Relaxed structures: Sn3PtS4Se4

In Sn3PtS4Se4, every Pt atom was replaced by Ti, Zr, Hf or Ta. Each began in the structure of Sn3PtS4Se4, and the atoms and the lattice relaxed within its symmetry.

Sn3PtS4Se4 (P3m1), relaxed in r2SCAN+D3(BJ) (our DFT code):
{"group": "P3m1", "cell": {"a": 7.425, "c": 5.861}, "sites": [["Pt", "1c", "2/3", "1/3", 0.9958], ["S", "1a", 0, 0, 0.2545], ["S", "3d", 0.5105, 0.0209, 0.2291], ["Se", "1b", "1/3", "2/3", 0.7234], ["Se", "3d", 0.3516, 0.1758, 0.7449], ["Sn", "3d", 0.1671, 0.3343, 0.0025]]}

Sn3PtS4Se4 (P3m1), relaxed in rVV10 (our DFT code):
{"group": "P3m1", "cell": {"a": 7.616, "c": 5.719}, "sites": [["Pt", "1c", "2/3", "1/3", 0.9959], ["S", "1a", 0, 0, 0.2685], ["S", "3d", 0.511, 0.022, 0.2388], ["Se", "1b", "1/3", "2/3", 0.7104], ["Se", "3d", 0.3523, 0.1761, 0.7343], ["Sn", "3d", 0.1671, 0.3342, 0.003]]}

Sn3PtS4Se4 (P3m1), relaxed in HSE06+D3(BJ) (our DFT code):
{"group": "P3m1", "cell": {"a": 7.348, "c": 5.62}, "sites": [["Pt", "1c", "2/3", "1/3", 0.9965], ["S", "1a", 0, 0, 0.2646], ["S", "3d", 0.5101, 0.0202, 0.237], ["Se", "1b", "1/3", "2/3", 0.713], ["Se", "3d", 0.3514, 0.1757, 0.7364], ["Sn", "3d", 0.1672, 0.3344, 0.003]]}

TiSn3S4Se4 (P3m1), relaxed in r2SCAN+D3(BJ) (our DFT code):
{"group": "P3m1", "cell": {"a": 7.411, "c": 6.031}, "sites": [["S", "1a", 0, 0, 0.2368], ["S", "3d", 0.5027, 0.0055, 0.2327], ["Se", "1b", "1/3", "2/3", 0.7329], ["Se", "3d", 0.3554, 0.1777, 0.743], ["Sn", "3d", 0.1639, 0.3279, 0.9879], ["Ti", "1c", "2/3", "1/3", 0.0426]]}

TiSn3S4Se4 (P3m1), relaxed in rVV10 (our DFT code):
{"group": "P3m1", "cell": {"a": 7.583, "c": 5.935}, "sites": [["S", "1a", 0, 0, 0.2469], ["S", "3d", 0.5045, 0.0091, 0.2405], ["Se", "1b", "1/3", "2/3", 0.7217], ["Se", "3d", 0.3599, 0.1799, 0.7348], ["Sn", "3d", 0.163, 0.3259, 0.9845], ["Ti", "1c", "2/3", "1/3", 0.0552]]}

TiSn3S4Se4 (P3m1), relaxed in SCAN+rVV10 (VASP):
{"group": "P3m1", "cell": {"a": 7.423, "c": 6.052}, "sites": [["S", "1c", "2/3", "1/3", 0.2368], ["S", "3d", 0.1693, 0.3386, 0.2315], ["Se", "1a", 0, 0, 0.7339], ["Se", "3d", 0.0231, 0.5116, 0.7439], ["Sn", "3d", 0.3395, 0.1697, 0.9877], ["Ti", "1b", "1/3", "2/3", 0.0433]]}

TiSn3S4Se4 (P3m1), relaxed in HSE06+D3(BJ) (our DFT code):
{"group": "P3m1", "cell": {"a": 7.318, "c": 5.811}, "sites": [["S", "1a", 0, 0, 0.2454], ["S", "3d", 0.5031, 0.0062, 0.2413], ["Se", "1b", "1/3", "2/3", 0.7255], ["Se", "3d", 0.3546, 0.1773, 0.734], ["Sn", "3d", 0.1644, 0.3288, 0.9903], ["Ti", "1c", "2/3", "1/3", 0.0353]]}

ZrSn3S4Se4 (P3m1), relaxed in r2SCAN+D3(BJ) (our DFT code):
{"group": "P3m1", "cell": {"a": 7.507, "c": 6.089}, "sites": [["S", "1a", 0, 0, 0.2281], ["S", "3d", 0.0109, 0.5054, 0.237], ["Se", "1b", "1/3", "2/3", 0.7354], ["Se", "3d", 0.3472, 0.1736, 0.7405], ["Sn", "3d", 0.1645, 0.329, 0.9862], ["Zr", "1c", "2/3", "1/3", 0.0482]]}

ZrSn3S4Se4 (P3m1), relaxed in rVV10 (our DFT code):
{"group": "P3m1", "cell": {"a": 7.672, "c": 5.992}, "sites": [["S", "1a", 0, 0, 0.7626], ["S", "3d", 0.0078, 0.5039, 0.7547], ["Se", "1b", "1/3", "2/3", 0.2757], ["Se", "3d", 0.3525, 0.1763, 0.2678], ["Sn", "3d", 0.1637, 0.3275, 0.0169], ["Zr", "1c", "2/3", "1/3", 0.9404]]}

ZrSn3S4Se4 (P3m1), relaxed in SCAN+rVV10 (VASP):
{"group": "P3m1", "cell": {"a": 7.517, "c": 6.084}, "sites": [["S", "1a", 0, 0, 0.7708], ["S", "3d", 0.0105, 0.5053, 0.7628], ["Se", "1b", "1/3", "2/3", 0.2645], ["Se", "3d", 0.3475, 0.1738, 0.2602], ["Sn", "3d", 0.1641, 0.3282, 0.0136], ["Zr", "1c", "2/3", "1/3", 0.9515]]}

ZrSn3S4Se4 (P3m1), relaxed in HSE06+D3(BJ) (our DFT code):
{"group": "P3m1", "cell": {"a": 7.417, "c": 5.862}, "sites": [["S", "1a", 0, 0, 0.2361], ["S", "3d", 0.011, 0.5055, 0.2461], ["Se", "1b", "1/3", "2/3", 0.7284], ["Se", "3d", 0.3465, 0.1732, 0.731], ["Sn", "3d", 0.1647, 0.3293, 0.9873], ["Zr", "1c", "2/3", "1/3", 0.0453]]}

HfSn3S4Se4 (P3m1), relaxed in rVV10 (our DFT code):
{"group": "P3m1", "cell": {"a": 7.649, "c": 6.001}, "sites": [["Hf", "1c", "2/3", "1/3", 0.0479], ["S", "1a", 0, 0, 0.2394], ["S", "3d", 0.003, 0.5015, 0.245], ["Se", "1b", "1/3", "2/3", 0.7267], ["Se", "3d", 0.3513, 0.1756, 0.7319], ["Sn", "3d", 0.164, 0.328, 0.9862]]}

HfSn3S4Se4 (P3m1), relaxed in SCAN+rVV10 (VASP):
{"group": "P3m1", "cell": {"a": 7.484, "c": 6.118}, "sites": [["Hf", "1c", "2/3", "1/3", 0.9591], ["S", "1a", 0, 0, 0.7695], ["S", "3d", 0.0046, 0.5023, 0.7651], ["Se", "1b", "1/3", "2/3", 0.2616], ["Se", "3d", 0.3483, 0.1742, 0.2587], ["Sn", "3d", 0.164, 0.328, 0.0117]]}

HfSn3S4Se4 (P3m1), relaxed in HSE06+D3(BJ) (our DFT code):
{"group": "P3m1", "cell": {"a": 7.402, "c": 5.873}, "sites": [["Hf", "1c", "2/3", "1/3", 0.0336], ["S", "1a", 0, 0, 0.2378], ["S", "3d", 0.0065, 0.5033, 0.2457], ["Se", "1b", "1/3", "2/3", 0.7304], ["Se", "3d", 0.3445, 0.1723, 0.7308], ["Sn", "3d", 0.165, 0.3301, 0.9906]]}

TaSn3S4Se4 (P3m1), relaxed in rVV10 (our DFT code):
{"group": "P3m1", "cell": {"a": 7.674, "c": 5.994}, "sites": [["S", "1c", "2/3", "1/3", 0.2454], ["S", "3d", 0.1737, 0.3474, 0.24], ["Se", "1a", 0, 0, 0.7242], ["Se", "3d", 0.0301, 0.5151, 0.7376], ["Sn", "3d", 0.3438, 0.1719, 0.9806], ["Ta", "1b", "1/3", "2/3", 0.0591]]}

TaSn3S4Se4 (P3m1), relaxed in SCAN+rVV10 (VASP):
{"group": "P3m1", "cell": {"a": 7.506, "c": 6.048}, "sites": [["S", "1a", 0, 0, 0.2378], ["S", "3d", 0.5055, 0.011, 0.2319], ["Se", "1b", "1/3", "2/3", 0.7328], ["Se", "3d", 0.3602, 0.1801, 0.7444], ["Sn", "3d", 0.1623, 0.3245, 0.984], ["Ta", "1c", "2/3", "1/3", 0.0516]]}

TaSn3S4Se4 (P3m1), relaxed in HSE06+D3(BJ) (our DFT code):
{"group": "P3m1", "cell": {"a": 7.407, "c": 5.819}, "sites": [["S", "1a", 0, 0, 0.7548], ["S", "3d", 0.5038, 0.0077, 0.7592], ["Se", "1b", "1/3", "2/3", 0.2752], ["Se", "3d", 0.3583, 0.1792, 0.2644], ["Sn", "3d", 0.1627, 0.3254, 0.015], ["Ta", "1c", "2/3", "1/3", 0.9513]]}
